Relaxed structures: YHf2Zr3N6

Films of YHf2Zr3N6 with (100) faces were cut to different thicknesses. Each has the bulk's composition, and bare surfaces. Indices refer to the conventional cell of the ordered crystal (C2/m). The in-plane lattice was held at the bulk's, and all atoms relaxed.

YHf2Zr3N6 (C2/m), relaxed in PBEsol:
{"group": "C2/m", "cell": {"a": 14.106, "b": 3.234, "c": 6.484, "beta": 103.25}, "sites": [["Hf", "4i", 0.1673, 0.5, 0.3348], ["N", "4i", 0.0034, 0.5, 0.2626], ["N", "4i", 0.1681, 0, 0.5787], ["N", "4i", 0.1708, 0, 0.0918], ["Y", "2a", 0, 0, 0], ["Zr", "2c", 0, 0, 0.5], ["Zr", "4i", 0.1663, 0.5, 0.832]]}

YHf2Zr3N6 (C2/m), relaxed in r2SCAN+D3(BJ):
{"group": "C2/m", "cell": {"a": 14.157, "b": 3.244, "c": 6.512, "beta": 103.27}, "sites": [["Hf", "4i", 0.1673, 0.5, 0.3347], ["N", "4i", 0.0041, 0.5, 0.2628], ["N", "4i", 0.1687, 0, 0.5774], ["N", "4i", 0.171, 0, 0.0934], ["Y", "2a", 0, 0, 0], ["Zr", "2c", 0, 0, 0.5], ["Zr", "4i", 0.1661, 0.5, 0.8319]]}

The (100) surface of YHf2Zr3N6 (C2/m), 6.9 Å film, relaxed in r2SCAN:
12
Lattice="6.5349 0 0 0 3.2541 0 0 0 17.696" pbc="T T F"
N 4.861 1.627 6.436
N 1.681 1.627 6.468
Zr 0.026 0 6.686
Hf 3.26 0 6.669
N 3.218 0 8.801
Zr 1.639 1.627 8.848
Y 4.906 1.627 8.848
N 0.059 0 8.895
Hf 0.017 0 11.027
Zr 3.251 0 11.01
N 1.596 1.627 11.228
N 4.951 1.627 11.26

The (100) surface of YHf2Zr3N6 (C2/m), 6.9 Å film, relaxed in PBEsol:
12
Lattice="6.4845 0 0 0 3.2335 0 0 0 17.696" pbc="T T F"
N 4.833 1.617 6.446
N 1.658 1.617 6.489
Zr 0.021 0 6.697
Hf 3.235 0 6.687
N 3.192 0 8.813
Zr 1.626 1.617 8.848
Y 4.868 1.617 8.848
N 0.06 0 8.883
Hf 0.016 0 11.009
Zr 3.231 0 10.999
N 1.594 1.617 11.207
N 4.904 1.617 11.25

The (100) surface of YHf2Zr3N6 (C2/m), 13.7 Å film, relaxed in r2SCAN:
24
Lattice="6.5349 0 0 0 3.2541 0 0 0 24.5615" pbc="T T F"
N 4.862 1.627 6.444
N 1.691 1.627 6.481
Hf 3.262 0 6.634
Zr 0.032 0 6.659
N 3.22 0 8.734
N 0.064 0 8.84
Zr 1.634 1.627 8.852
Y 4.915 1.627 8.856
Hf 0.028 0 11.107
Zr 3.25 0 11.097
N 1.597 1.627 11.204
N 4.954 1.627 11.227
N 3.229 0 13.335
N 0.051 0 13.358
Hf 1.62 1.627 13.454
Zr 4.933 1.627 13.464
Zr 0.014 0 15.71
Y 3.268 0 15.706
N 1.584 1.627 15.721
N 4.963 1.627 15.827
Zr 1.617 1.627 17.903
Hf 4.921 1.627 17.928
N 3.321 0 18.118
N 6.492 0 18.081

The (100) surface of YHf2Zr3N6 (C2/m), 13.7 Å film, relaxed in PBEsol:
24
Lattice="6.4845 0 0 0 3.2335 0 0 0 24.5615" pbc="T T F"
N 1.663 1.617 6.526
N 4.831 1.617 6.476
Zr 0.023 0 6.694
Hf 3.236 0 6.676
N 3.19 0 8.773
N 0.064 0 8.858
Zr 1.621 1.617 8.878
Y 4.874 1.617 8.878
Hf 0.024 0 11.12
Zr 3.23 0 11.109
N 1.595 1.617 11.199
N 4.905 1.617 11.229
N 3.215 0 13.333
N 0.041 0 13.363
Hf 1.612 1.617 13.442
Zr 4.89 1.617 13.453
Zr 0.015 0 15.684
Y 3.246 0 15.683
N 1.572 1.617 15.703
N 4.93 1.617 15.788
Zr 1.613 1.617 17.868
Hf 4.884 1.617 17.885
N 6.457 0 18.035
N 3.289 0 18.085

The (100) surface of YHf2Zr3N6 (C2/m), 20.6 Å film, relaxed in r2SCAN:
36
Lattice="6.5349 0 0 0 3.2541 0 0 0 31.4269" pbc="T T F"
N 4.865 1.627 6.422
N 1.694 1.627 6.459
Zr 0.036 0 6.638
Hf 3.266 0 6.611
N 3.225 0 8.712
N 0.067 0 8.822
Zr 1.637 1.627 8.831
Y 4.919 1.627 8.835
Hf 0.029 0 11.087
Zr 3.256 0 11.075
N 1.599 1.627 11.179
N 4.957 1.627 11.203
N 3.228 0 13.33
N 0.059 0 13.36
Hf 1.627 1.627 13.423
Zr 4.933 1.627 13.442
Zr 0.01 0 15.713
Y 3.277 0 15.713
N 1.582 1.627 15.658
N 4.973 1.627 15.769
Zr 1.622 1.627 17.985
Hf 4.927 1.627 18.004
N 3.326 0 18.097
N 6.495 0 18.067
N 1.598 1.627 20.223
N 4.955 1.627 20.248
Hf 6.526 0 20.34
Zr 3.299 0 20.351
N 6.487 0 22.605
Y 1.635 1.627 22.592
Zr 4.917 1.627 22.596
N 3.33 0 22.715
Hf 3.288 0 24.815
Zr 6.519 0 24.789
N 1.689 1.627 25.005
N 4.86 1.627 24.968

The (100) surface of YHf2Zr3N6 (C2/m), 20.6 Å film, relaxed in PBEsol:
36
Lattice="6.4845 0 0 0 3.2335 0 0 0 31.4269" pbc="T T F"
N 1.664 1.617 6.526
N 4.831 1.617 6.479
Zr 0.024 0 6.698
Hf 3.236 0 6.679
N 3.192 0 8.777
N 0.063 0 8.866
Zr 1.62 1.617 8.88
Y 4.876 1.617 8.882
Hf 0.023 0 11.124
Zr 3.232 0 11.114
N 1.594 1.617 11.197
N 4.906 1.617 11.229
N 0.045 0 13.387
N 3.212 0 13.351
Hf 1.616 1.617 13.438
Zr 4.888 1.617 13.455
Zr 0.01 0 15.713
Y 3.252 0 15.713
N 1.567 1.617 15.667
N 4.937 1.617 15.76
N 6.459 0 18.04
Zr 1.616 1.617 17.972
Hf 4.888 1.617 17.989
N 3.292 0 18.076
N 1.598 1.617 20.198
N 4.909 1.617 20.23
Zr 3.272 0 20.313
Hf 6.481 0 20.302
Y 1.628 1.617 22.545
Zr 4.884 1.617 22.547
N 3.312 0 22.65
N 6.44 0 22.561
Hf 3.268 0 24.748
Zr 6.48 0 24.729
N 1.673 1.617 24.948
N 4.84 1.617 24.901

The (100) surface of YHf2Zr3N6 (C2/m), 20.6 Å film, relaxed in r2SCAN+D3(BJ):
36
Lattice="6.5119 0 0 0 3.2439 0 0 0 31.4269" pbc="T T F"
N 4.848 1.622 6.442
N 1.685 1.622 6.479
Hf 3.253 0 6.634
Zr 0.032 0 6.66
N 3.212 0 8.733
N 0.065 0 8.843
Zr 1.63 1.622 8.852
Y 4.9 1.622 8.855
Hf 0.026 0 11.102
Zr 3.244 0 11.089
N 1.593 1.622 11.192
N 4.937 1.622 11.216
N 3.218 0 13.338
N 0.057 0 13.368
Hf 1.622 1.622 13.431
Zr 4.913 1.622 13.451
Zr 0.01 0 15.713
Y 3.266 0 15.713
N 1.576 1.622 15.659
N 4.955 1.622 15.768
Zr 1.618 1.622 17.976
Hf 4.91 1.622 17.996
N 3.314 0 18.089
N 6.475 0 18.059
N 1.595 1.622 20.21
N 4.938 1.622 20.235
Zr 3.287 0 20.338
Hf 6.505 0 20.325
N 6.466 0 22.584
Y 1.632 1.622 22.571
Zr 4.901 1.622 22.574
N 3.32 0 22.694
Hf 3.278 0 24.793
Zr 6.499 0 24.766
N 4.847 1.622 24.948
N 1.683 1.622 24.985
